Crystal record: CuFeAsO4 (Pnma)

The starting structure is that of LiFeAsO4 (Pnma), with Li replaced by Cu.

Method
VASP relaxed the atoms and the lattice in PBE+U, with PBE PAW potentials (O, Fe_pv, Cu, As), a 520 eV cutoff, Gaussian smearing of 0.05 eV, U = 5.3 eV on Fe d and 2×4×5 k-points along the computed cell's own vectors. r2SCAN was run once at that geometry, with no U, from the same starting spins. The spins are collinear and spin–orbit coupling is left out, so no moment has an orbital part. An atom's moment is the part within a sphere round it, so the atoms' moments needn't add up to the cell's. In a test, such moments on V to Ni lay typically 0.2 to 0.4 μB from measured ordered moments. In a test, a search of spin orders like the one below ended with antiparallel spins for three in four known antiferromagnets, and with parallel ones for seven in eight ferromagnets.

Computing times, on virtual CPUs of a shared server
Method | k-points | Work | Runs | Total CPU time
PBE+U (VASP) | 2×4×5 | 1 cell of 28 atoms, relaxed | 8 | 8.4 h
r2SCAN (VASP) | 2×4×5 | 1 cell of 28 atoms, fixed geometry | 1 | 85 min
A total includes any relaxation, mostly from another method's geometry, and further runs for band edges, spin states, other properties or references, whose cells and meshes can differ.

A machine-learned potential finds that the relaxed structure, once disturbed, distorts and gains about 14 meV per atom or more. In a metal, r2SCAN tends to overstate moments. The PBE+U formation energy is against the pure elements, each relaxed by the same method but with no U on Fe. It includes the fitted corrections of Wang et al. (2021) that the Materials Project uses: −0.687 eV for each O and −2.256 eV for each Fe. In a test on known compounds, such values lay typically 0.05 eV per atom from measured enthalpies, and over 0.18 in one case of ten. It doesn't show whether the crystal is stable against other compounds.

Results
Net spin moment of the 28-atom cell: PBE+U gives 0.00 μB, r2SCAN gives 0.00 μB
Formation energy: PBE+U gives −1.390 eV/atom
Volume: PBE+U gives 12.48 Å³ per atom

In PBE+U the state given has antiparallel spins that cancel, and no gap or one of under 0.1 eV. Its spins started with sizes of 5 μB on Fe. The crystal was first relaxed from a start with parallel spins, and two other patterns of signs were then tried at that geometry. The lower lay 10 meV per atom of Fe below the first state, so it was relaxed in its turn and is the one given. The first had parallel spins, with a net moment of 16.22 μB for this cell. An order that wasn't tried may lie lower. The relaxation kept the symmetry of the atoms and their starting spins. Any distortions of under 0.02 Å were then averaged out.

Structure
The crystal is orthorhombic (Pnma). Its 28-atom cell in extended XYZ format, in Å:
28
Lattice="10.9915 0 0 0 6.2031 0 0 0 5.1261" pbc="T T T"
O 1.029 1.551 4.164
O 4.467 4.652 1.601
O 9.962 4.652 0.962
O 6.525 1.551 3.525
O 5.067 1.551 0.94
O 0.429 4.652 3.503
O 5.925 4.652 4.186
O 10.562 1.551 1.623
O 2.032 0.234 1.706
O 3.464 5.969 4.269
O 8.96 3.336 3.42
O 7.527 2.867 0.857
O 8.96 5.969 3.42
O 7.527 0.234 0.857
O 2.032 2.867 1.706
O 3.464 3.336 4.269
Fe 2.43 4.652 2.679
Fe 7.925 4.652 5.011
Fe 3.066 1.551 0.115
Fe 8.562 1.551 2.448
Cu 0 0 0
Cu 5.496 0 2.563
Cu 0 3.102 0
Cu 5.496 3.102 2.563
As 1.13 1.551 2.404
As 4.366 4.652 4.967
As 9.862 4.652 2.722
As 6.625 1.551 0.159

Spin moments in μB, in the same order of atoms:
PBE+U: −0.01 0.01 0.01 −0.01 −0.01 0.01 0.01 −0.01 0.01 −0.01 −0.01 0.01 −0.01 0.01 0.01 −0.01 3.75 3.75 −3.75 −3.75 0.00 0.00 0.00 0.00 0.00 0.00 0.00 0.00
r2SCAN: −0.02 0.02 0.02 −0.02 −0.03 0.03 0.03 −0.03 0.02 −0.02 −0.02 0.02 −0.02 0.02 0.02 −0.02 3.64 3.64 −3.64 −3.64 0.00 0.00 0.00 0.00 0.00 0.00 0.00 0.00